Computed properties of Hf3MnPd12 (P4/mmm)

The starting structure is a calculated one from the Alexandria database (agm005914541).

Method
Structure relaxed by PBEsol in our DFT code. Also run on that structure: the hybrid HSE06 (our DFT code) and MGGAC (VASP). Relaxed separately: the machine-learned potential PET-OMat-S.

Computing times, on virtual CPUs of a shared AMD EPYC server
Method | k-points | One run
PBEsol (our DFT code) | 8×8×2 | 78 s on 2 CPUs
r2SCAN (VASP) | 8×8×2 | not given
MGGAC (VASP) | 8×8×2 | not given
HSE12s (our DFT code) | 8×8×2 | 78 s on 16 CPUs
HSE06 (our DFT code) | 8×8×2 | 74 s on 16 CPUs
PET-OMat-S | n/a | under 1 s on 1 CPU
PBEsol+DMFT (w2dynamics) | 10×10×2 | not given
One run is the wall time to compute the 16-atom cell from scratch, at fixed geometry with those k-points, plus any analysis of its bands, orbitals and charges, which differs between methods. DMFT's k-points and times are for primitive cells, which can have fewer atoms, and one run covers its bands and all the iterations of its loop.

The formation energy's elemental references include antiferromagnetic fcc Mn. HSE06 tends to make a metal's bands too wide and its moments too large, so a GGA is often nearer to measurement. MGGAC is a meta-GGA whose exchange comes from a model hole and depends on the kinetic energy density alone. The density of states is a broadened average over interpolated bands, and can be 20% or more from the value at the Fermi level itself. The spins were started parallel, and another order may lie lower.

Structure
data_Hf3MnPd12
_symmetry_space_group_name_H-M 'P4/mmm'
_symmetry_Int_Tables_number 123
_cell_length_a 3.937
_cell_length_b 3.937
_cell_length_c 15.71
_cell_angle_alpha 90
_cell_angle_beta 90
_cell_angle_gamma 90
loop_
_atom_site_label
_atom_site_fract_x
_atom_site_fract_y
_atom_site_fract_z
Mn1 0 0 0.5
Pd1 0.5 0.5 0
Pd2 0.5 0.5 0.5
Pd3 0.5 0.5 0.2509
Pd4 0 0.5 0.1256
Pd5 0 0.5 0.3771
Hf1 0 0 0
Hf2 0 0 0.2561

Properties
Property | PBEsol | HSE06 | PET-OMat-S | MGGAC
Formation energy (eV/atom) | −0.731 | n/a | −0.737 | n/a
Spin moment per atom (μB) | 0.27 | 0.29 | n/a | 0.28
Volume per atom (Å³) | 15.22 | n/a | 15.88 | n/a
Bulk modulus (GPa) | 195 | n/a | 163 | n/a
Density of states within 0.4 eV of E_F (states/eV per atom) | 0.37 | 0.20 | n/a | 0.29
Shear modulus (GPa) | 90 | n/a | 77 | n/a

It has no band gap in PBEsol. It has none in HSE12s or HSE06 either. Dynamical mean-field theory (PBEsol+DMFT in w2dynamics; U = 6 eV and J = 0.76 eV on Mn d; U = 5.1 eV and J = 0.7 eV on Pd d) describes the paramagnet at 600 K. Such results depend on U and J. The paramagnet is a metal whose carriers scatter off the localised d electrons of Mn, so no mass enhancement is given. It has unscreened d moments of up to 4.1 μB.

Stability
At 0 K, PBEsol finds no imaginary vibration at the zone centre.